Relaxed structures: ZnIn6SiN8

In ZnIn6SiN8, one Si atom in 4 was replaced by Al, Sn or Sb. All runs used one cell of 64 atoms, in which the atoms and the lattice relaxed.

Al substituting for Si in ZnIn6SiN8 (P-42m), 1 in 4, spin-polarized, relaxed in r2SCAN:
{"group": "I-42m", "cell": {"a": 9.667, "c": 19.464}, "sites": [["Al", "2a", 0, 0, 0], ["In", "8i", 0.2489, 0.2489, 0.4996], ["In", "8i", 0.2497, 0.2497, 0.2497], ["In", "16j", 0, 0.25, 0.6231], ["In", "16j", 0.0015, 0.2508, 0.8769], ["N", "8i", 0.107, 0.107, 0.4481], ["N", "8i", 0.1156, 0.1156, 0.9451], ["N", "8i", 0.1217, 0.1217, 0.6869], ["N", "8i", 0.1221, 0.1221, 0.1864], ["N", "16j", 0.1068, 0.392, 0.552], ["N", "16j", 0.1206, 0.3777, 0.3124], ["Si", "2b", 0, 0, 0.5], ["Si", "4c", 0, 0.5, 0], ["Zn", "4d", 0, 0.5, 0.25], ["Zn", "4e", 0, 0, 0.2494]]}

Al substituting for Si in ZnIn6SiN8 (P-42m), 1 in 4, spin-polarized, relaxed in PBEsol:
{"group": "I-42m", "cell": {"a": 9.644, "c": 19.434}, "sites": [["Al", "2a", 0, 0, 0], ["In", "8i", 0.2489, 0.2489, 0.4996], ["In", "8i", 0.2497, 0.2497, 0.2498], ["In", "16j", 0, 0.25, 0.3768], ["In", "16j", 0.0015, 0.2508, 0.8768], ["N", "8i", 0.1073, 0.1073, 0.4478], ["N", "8i", 0.1159, 0.1159, 0.9448], ["N", "8i", 0.1212, 0.1212, 0.6873], ["N", "8i", 0.1217, 0.1217, 0.1868], ["N", "16j", 0.1072, 0.3917, 0.5523], ["N", "16j", 0.1201, 0.3782, 0.3121], ["Si", "2b", 0, 0, 0.5], ["Si", "4c", 0, 0.5, 0], ["Zn", "4d", 0, 0.5, 0.25], ["Zn", "4e", 0, 0, 0.2494]]}

Sn substituting for Si in ZnIn6SiN8 (P-42m), 1 in 4, relaxed in r2SCAN:
{"group": "I-42m", "cell": {"a": 9.736, "c": 19.428}, "sites": [["In", "8i", 0.2442, 0.2442, 0.5009], ["In", "8i", 0.2494, 0.2494, 0.2495], ["In", "16j", 0.0002, 0.2488, 0.376], ["In", "16j", 0.0004, 0.2564, 0.8742], ["N", "8i", 0.1058, 0.1058, 0.4479], ["N", "8i", 0.1218, 0.1218, 0.6872], ["N", "8i", 0.1222, 0.1222, 0.1853], ["N", "8i", 0.125, 0.125, 0.9409], ["N", "16j", 0.1063, 0.3919, 0.5521], ["N", "16j", 0.1189, 0.3756, 0.3116], ["Si", "2b", 0, 0, 0.5], ["Si", "4c", 0, 0.5, 0], ["Sn", "2a", 0, 0, 0], ["Zn", "4d", 0, 0.5, 0.25], ["Zn", "4e", 0, 0, 0.2488]]}

Sn substituting for Si in ZnIn6SiN8 (P-42m), 1 in 4, relaxed in PBEsol:
{"group": "I-42m", "cell": {"a": 9.711, "c": 19.406}, "sites": [["In", "8i", 0.2443, 0.2443, 0.5009], ["In", "8i", 0.2495, 0.2495, 0.2495], ["In", "16j", 0.0002, 0.2488, 0.376], ["In", "16j", 0.0003, 0.2563, 0.8741], ["N", "8i", 0.1062, 0.1062, 0.4475], ["N", "8i", 0.1213, 0.1213, 0.6877], ["N", "8i", 0.1217, 0.1217, 0.1858], ["N", "8i", 0.1252, 0.1252, 0.9405], ["N", "16j", 0.1067, 0.3916, 0.5524], ["N", "16j", 0.1184, 0.3762, 0.3112], ["Si", "2b", 0, 0, 0.5], ["Si", "4c", 0, 0.5, 0], ["Sn", "2a", 0, 0, 0], ["Zn", "4d", 0, 0.5, 0.25], ["Zn", "4e", 0, 0, 0.2489]]}

Sb substituting for Si in ZnIn6SiN8 (P-42m), 1 in 4, spin-polarized, relaxed in r2SCAN:
{"group": "I-42m", "cell": {"a": 9.74, "c": 19.466}, "sites": [["In", "8i", 0.2437, 0.2437, 0.5014], ["In", "8i", 0.2499, 0.2499, 0.2497], ["In", "16j", 0.0006, 0.2487, 0.3761], ["In", "16j", 0.0012, 0.257, 0.1261], ["N", "8i", 0.1058, 0.1058, 0.4479], ["N", "8i", 0.1219, 0.1219, 0.687], ["N", "8i", 0.1223, 0.1223, 0.1858], ["N", "8i", 0.1223, 0.1223, 0.9419], ["N", "16j", 0.1063, 0.392, 0.552], ["N", "16j", 0.1193, 0.3759, 0.3118], ["Sb", "2a", 0, 0, 0], ["Si", "2b", 0, 0, 0.5], ["Si", "4c", 0, 0.5, 0], ["Zn", "4d", 0, 0.5, 0.25], ["Zn", "4e", 0, 0, 0.2493]]}

Sb substituting for Si in ZnIn6SiN8 (P-42m), 1 in 4, spin-polarized, relaxed in PBEsol:
{"group": "I-42m", "cell": {"a": 9.72, "c": 19.41}, "sites": [["In", "8i", 0.2438, 0.2438, 0.5014], ["In", "8i", 0.25, 0.25, 0.2497], ["In", "16j", 0.0007, 0.2487, 0.3759], ["In", "16j", 0.0013, 0.2569, 0.1263], ["N", "8i", 0.1061, 0.1061, 0.4476], ["N", "8i", 0.1214, 0.1214, 0.6874], ["N", "8i", 0.1218, 0.1218, 0.1863], ["N", "8i", 0.1229, 0.1229, 0.9414], ["N", "16j", 0.1066, 0.3916, 0.5523], ["N", "16j", 0.1189, 0.3764, 0.3115], ["Sb", "2a", 0, 0, 0], ["Si", "2b", 0, 0, 0.5], ["Si", "4c", 0, 0.5, 0], ["Zn", "4d", 0, 0.5, 0.25], ["Zn", "4e", 0, 0, 0.2493]]}
